Relaxed structures: HfWMo2N4

Hydrostatic pressure was applied to HfWMo2N4. The atoms and the lattice relaxed at each pressure.

HfWMo2N4 (P2/m), unstable to distortion according to a learned potential, relaxed in revPBE (SIESTA):
{"group": "P2/m", "cell": {"a": 5.019, "b": 2.938, "c": 5.803, "beta": 90.32}, "sites": [["Hf", "1c", 0, 0, 0.5], ["Mo", "1e", 0.5, 0.5, 0], ["Mo", "1h", 0.5, 0.5, 0.5], ["N", "2m", 0.3359, 0, 0.2455], ["N", "2n", 0.1643, 0.5, 0.7575], ["W", "1a", 0, 0, 0]]}

HfWMo2N4 (P2/m), at 2 GPa, relaxed in PBE (VASP):
{"group": "P2/m", "cell": {"a": 4.985, "b": 2.915, "c": 5.771, "beta": 90.3}, "sites": [["Hf", "1c", 0, 0, 0.5], ["Mo", "1e", 0.5, 0.5, 0], ["Mo", "1h", 0.5, 0.5, 0.5], ["N", "2m", 0.3358, 0, 0.2459], ["N", "2n", 0.1645, 0.5, 0.7568], ["W", "1a", 0, 0, 0]]}

HfWMo2N4 (P2/m), at 2 GPa, relaxed in revPBE (SIESTA):
{"group": "P2/m", "cell": {"a": 5.008, "b": 2.931, "c": 5.794, "beta": 90.29}, "sites": [["Hf", "1c", 0, 0, 0.5], ["Mo", "1e", 0.5, 0.5, 0], ["Mo", "1h", 0.5, 0.5, 0.5], ["N", "2m", 0.336, 0, 0.2456], ["N", "2n", 0.1645, 0.5, 0.7575], ["W", "1a", 0, 0, 0]]}

HfWMo2N4 (P2/m), at 4 GPa, relaxed in PBE (VASP):
{"group": "P2/m", "cell": {"a": 4.974, "b": 2.909, "c": 5.762, "beta": 90.29}, "sites": [["Hf", "1c", 0, 0, 0.5], ["Mo", "1e", 0.5, 0.5, 0], ["Mo", "1h", 0.5, 0.5, 0.5], ["N", "2m", 0.3359, 0, 0.246], ["N", "2n", 0.1646, 0.5, 0.7568], ["W", "1a", 0, 0, 0]]}

HfWMo2N4 (P2/m), at 4 GPa, relaxed in revPBE (SIESTA):
{"group": "P2/m", "cell": {"a": 4.996, "b": 2.924, "c": 5.786, "beta": 90.29}, "sites": [["Hf", "1c", 0, 0, 0.5], ["Mo", "1e", 0.5, 0.5, 0], ["Mo", "1h", 0.5, 0.5, 0.5], ["N", "2m", 0.3361, 0, 0.2456], ["N", "2n", 0.1646, 0.5, 0.7574], ["W", "1a", 0, 0, 0]]}

HfWMo2N4 (P2/m), at 6 GPa, relaxed in PBE (VASP):
{"group": "P2/m", "cell": {"a": 4.963, "b": 2.902, "c": 5.754, "beta": 90.28}, "sites": [["Hf", "1c", 0, 0, 0.5], ["Mo", "1e", 0.5, 0.5, 0], ["Mo", "1h", 0.5, 0.5, 0.5], ["N", "2m", 0.336, 0, 0.246], ["N", "2n", 0.1647, 0.5, 0.7567], ["W", "1a", 0, 0, 0]]}

HfWMo2N4 (P2/m), at 6 GPa, relaxed in revPBE (SIESTA):
{"group": "P2/m", "cell": {"a": 4.985, "b": 2.917, "c": 5.777, "beta": 90.28}, "sites": [["Hf", "1c", 0, 0, 0.5], ["Mo", "1e", 0.5, 0.5, 0], ["Mo", "1h", 0.5, 0.5, 0.5], ["N", "2m", 0.3362, 0, 0.2457], ["N", "2n", 0.1647, 0.5, 0.7573], ["W", "1a", 0, 0, 0]]}

HfWMo2N4 (P2/m), at 8 GPa, relaxed in PBE (VASP):
{"group": "P2/m", "cell": {"a": 4.953, "b": 2.896, "c": 5.746, "beta": 90.28}, "sites": [["Hf", "1c", 0, 0, 0.5], ["Mo", "1e", 0.5, 0.5, 0], ["Mo", "1h", 0.5, 0.5, 0.5], ["N", "2m", 0.3361, 0, 0.2461], ["N", "2n", 0.1648, 0.5, 0.7567], ["W", "1a", 0, 0, 0]]}

HfWMo2N4 (P2/m), at 8 GPa, relaxed in revPBE (SIESTA):
{"group": "P2/m", "cell": {"a": 4.975, "b": 2.911, "c": 5.769, "beta": 90.28}, "sites": [["Hf", "1c", 0, 0, 0.5], ["Mo", "1e", 0.5, 0.5, 0], ["Mo", "1h", 0.5, 0.5, 0.5], ["N", "2m", 0.3363, 0, 0.2457], ["N", "2n", 0.1647, 0.5, 0.7572], ["W", "1a", 0, 0, 0]]}
